Relaxed structures: Na2PSe3

In Na2PSe3, one P atom in 4 was replaced by N, Si or S. All runs used one cell of 24 atoms, in which the atoms and the lattice relaxed.

Na2PSe3 (Cmce), relaxed in PBEsol (VASP):
{"group": "Cmce", "cell": {"a": 11.684, "b": 13.115, "c": 7.965}, "sites": [["Na", "8e", 0.25, 0.0261, 0.75], ["Na", "8f", 0, 0.1851, 0.3417], ["P", "8f", 0, 0.0792, 0.9454], ["Se", "8f", 0, 0.0529, 0.6719], ["Se", "16g", 0.1559, 0.1567, 0.0331]]}

Na2PSe3 (Cmce), relaxed in r2SCAN (VASP):
{"group": "Cmce", "cell": {"a": 11.816, "b": 13.299, "c": 8.015}, "sites": [["Na", "8e", 0.25, 0.0267, 0.75], ["Na", "8f", 0, 0.1848, 0.3451], ["P", "8f", 0, 0.0782, 0.9463], ["Se", "8f", 0, 0.0535, 0.6761], ["Se", "16g", 0.1531, 0.1538, 0.0337]]}

N substituting for P in Na2PSe3 (Cmce), 1 in 4, relaxed in PBEsol (VASP):
24
Lattice="0 0.0428 7.7745 5.8315 -6.4996 -0.0354 5.8315 6.4996 0.0354" pbc="T T T"
Se 4.008 -4.41 0.299
Se 7.655 -4.41 0.299
P 5.831 5.48 0.473
Na 5.831 2.427 1.198
Se 5.831 -0.609 1.254
Na 2.901 -0.298 1.932
Na 8.761 -0.298 1.932
Se 5.831 5.796 2.65
Na 5.831 -3.994 2.69
P 5.831 -0.841 3.472
Se 4.219 1.836 3.651
Se 7.444 1.836 3.651
Se 4.033 -1.909 4.143
Se 7.63 -1.909 4.143
N 5.831 0.836 4.233
Na 5.831 3.925 5.137
Se 5.831 -5.707 5.187
Na 2.907 0.422 5.866
Na 8.756 0.422 5.866
Se 5.831 0.638 6.267
Na 5.831 -2.367 6.534
P 5.831 -5.383 7.362
Se 1.822 -1.983 7.491
Se 9.841 -1.983 7.491

N substituting for P in Na2PSe3 (Cmce), 1 in 4, relaxed in r2SCAN (VASP):
24
Lattice="0 0.0376 7.8725 5.8881 -6.5539 -0.0311 5.8881 6.5539 0.0311" pbc="T T T"
Se 4.078 -4.481 0.296
Se 7.698 -4.481 0.296
P 5.888 5.538 0.466
Se 5.888 -0.596 1.329
Na 5.888 2.481 1.259
Na 2.925 -0.3 1.966
Na 8.852 -0.3 1.966
Se 5.888 5.83 2.632
Na 5.888 -4.049 2.724
P 5.888 -0.865 3.513
Se 4.272 1.837 3.702
Se 7.504 1.837 3.702
Se 4.097 -1.918 4.183
Se 7.679 -1.918 4.183
N 5.888 0.82 4.273
Na 5.888 3.93 5.207
Se 5.888 -5.753 5.292
Na 2.94 0.432 5.933
Na 8.836 0.432 5.933
Se 5.888 0.644 6.282
Na 5.888 -2.381 6.636
P 5.888 -5.446 7.453
Se 1.81 -1.974 7.591
Se 9.966 -1.974 7.591

Si substituting for P in Na2PSe3 (Cmce), 1 in 4, relaxed in PBEsol (VASP):
24
Lattice="0 0.0611 7.9058 5.8406 -6.6252 -0.0512 5.8406 6.6252 0.0512" pbc="T T T"
Se 1.819 2.052 0.265
Se 9.862 2.052 0.265
P 5.841 5.589 0.467
Na 5.841 2.416 1.198
Se 5.841 -0.758 1.387
Na 2.927 -0.339 2.006
Na 8.754 -0.339 2.006
Se 5.841 5.948 2.645
Na 5.841 -4.121 2.677
P 5.841 -1.037 3.6
Se 3.971 2.091 3.593
Se 7.71 2.091 3.593
Se 4.015 -2.084 4.281
Se 7.666 -2.084 4.281
Si 5.841 1.122 4.378
Se 5.841 -5.883 5.233
Na 5.841 4.186 5.193
Na 2.943 0.426 5.901
Na 8.739 0.426 5.901
Se 5.841 0.807 6.616
Na 5.841 -2.346 6.741
P 5.841 -5.52 7.408
Se 1.823 -1.982 7.616
Se 9.858 -1.982 7.616

Si substituting for P in Na2PSe3 (Cmce), 1 in 4, relaxed in r2SCAN (VASP):
24
Lattice="0 0.0651 7.942 5.909 -6.7304 -0.054 5.909 6.7304 0.054" pbc="T T T"
Se 1.806 2.043 0.268
Se 10.012 2.043 0.268
P 5.909 5.689 0.467
Na 5.909 2.459 1.177
Se 5.909 -0.803 1.418
Na 2.956 -0.329 2.011
Na 8.862 -0.329 2.011
Se 5.909 6.026 2.63
Na 5.909 -4.168 2.722
P 5.909 -1.029 3.623
Se 4.047 2.083 3.602
Se 7.771 2.083 3.602
Se 4.097 -2.064 4.311
Se 7.721 -2.064 4.311
Si 5.909 1.124 4.382
Na 5.909 4.227 5.196
Se 5.909 -5.971 5.285
Na 2.985 0.44 5.933
Na 8.833 0.44 5.933
Se 5.909 0.848 6.615
Na 5.909 -2.395 6.796
P 5.909 -5.626 7.445
Se 1.811 -1.974 7.649
Se 10.007 -1.974 7.649

S substituting for P in Na2PSe3 (Cmce), 1 in 4, relaxed in PBEsol (VASP):
24
Lattice="0 -0.0148 7.926 5.7986 -6.5819 0.0122 5.7986 6.5819 -0.0122" pbc="T T T"
Se 1.82 2.063 0.261
Se 9.778 2.063 0.261
P 5.799 5.545 0.415
Se 5.799 -0.701 1.318
Na 5.799 2.495 1.329
Na 2.908 -0.288 1.997
Na 8.689 -0.288 1.997
Se 5.799 5.866 2.598
Na 5.799 -4.263 2.709
P 5.799 -1.232 3.48
Se 3.858 2.272 3.799
Se 7.739 2.272 3.799
Se 3.915 -2.243 4.142
Se 7.682 -2.243 4.142
S 5.799 1.117 4.385
Na 5.799 4.158 5.231
Se 5.799 -5.904 5.326
Na 2.902 0.327 5.931
Na 8.695 0.327 5.931
Na 5.799 -2.478 6.642
Se 5.799 0.639 6.586
P 5.799 -5.553 7.504
Se 1.825 -2.064 7.664
Se 9.772 -2.064 7.664
